Relaxed structures: BiSeCl

Films of BiSeCl with (001) faces were cut to different thicknesses. Each has the bulk's composition, and bare surfaces. Indices refer to the conventional cell of the ordered crystal (Pnma). The in-plane lattice was held at the bulk's, and all atoms relaxed.

The (001) surface of BiSeCl (Pnma), 7.8 Å film, relaxed in PBE (doubtful: this method may have relaxed the cell to another structure than the given one):
12
Lattice="12.8862 0 0 0 4.1584 0 0 0 20.3381" pbc="T T F"
Se 6.487 3.119 6.531
Cl 3.282 1.04 7.55
Bi 7.98 1.04 7.794
Bi 4.732 3.119 8.766
Cl 9.769 3.119 8.95
Se 6.408 1.04 9.987
Se 12.851 1.04 10.352
Cl 3.326 3.119 11.388
Bi 11.175 3.119 11.572
Bi 1.537 1.04 12.544
Cl 9.725 1.04 12.788
Se 0.044 3.119 13.807

The (001) surface of BiSeCl (Pnma), 11.7 Å film, relaxed in PBE (doubtful: this method may have relaxed the cell to another structure than the given one):
18
Lattice="12.8862 0 0 0 4.1584 0 0 0 24.2401" pbc="T T F"
Se 6.468 3.119 6.535
Cl 3.253 1.04 7.542
Bi 7.961 1.04 7.807
Bi 4.705 3.119 8.755
Cl 9.724 3.119 8.971
Se 6.371 1.04 9.989
Se 12.843 1.04 10.4
Cl 3.258 3.119 11.365
Bi 11.269 3.119 11.557
Bi 1.617 1.04 12.684
Cl 9.628 1.04 12.875
Se 0.043 3.119 13.84
Se 6.515 3.119 14.251
Cl 3.162 1.04 15.269
Bi 8.181 1.04 15.485
Bi 4.925 3.119 16.433
Cl 9.634 3.119 16.698
Se 6.418 1.04 17.705

The (001) surface of BiSeCl (Pnma), 15.6 Å film, relaxed in PBE (doubtful: this method may have relaxed the cell to another structure than the given one):
24
Lattice="12.8862 0 0 0 4.1584 0 0 0 28.1421" pbc="T T F"
Se 6.486 3.119 6.541
Cl 3.267 1.04 7.539
Bi 7.976 1.04 7.816
Bi 4.717 3.119 8.756
Cl 9.735 3.119 8.986
Se 6.38 1.04 9.993
Se 12.852 1.04 10.406
Cl 3.278 3.119 11.371
Bi 11.276 3.119 11.57
Bi 1.628 1.04 12.68
Cl 9.657 1.04 12.892
Se 0.063 3.119 13.847
Se 6.506 3.119 14.295
Cl 3.214 1.04 15.251
Bi 8.072 1.04 15.462
Bi 4.833 3.119 16.572
Cl 9.721 3.119 16.771
Se 6.409 1.04 17.736
Se 12.823 1.04 18.149
Cl 3.292 3.119 19.156
Bi 11.16 3.119 19.386
Bi 1.533 1.04 20.326
Cl 9.71 1.04 20.603
Se 0.043 3.119 21.601
